Relaxed structures: GeSi2

In GeSi2, every Ge atom was replaced by C or Sn. Each began in the structure of GeSi2, and the atoms and the lattice relaxed within its symmetry.

SnSi2 (P3m1), held on the lattice of GeSi2, relaxed in PBE (VASP):
{"group": "P3m1", "cell": {"a": 3.927, "c": 9.614}, "sites": [["Si", "1a", 0, 0, 0.5192], ["Si", "1b", "1/3", "2/3", 0.1655], ["Si", "1c", "2/3", "1/3", 0.5803], ["Si", "1c", "2/3", "1/3", 0.8142], ["Sn", "1a", 0, 0, 0.261], ["Sn", "1b", "1/3", "2/3", 0.9098]]}
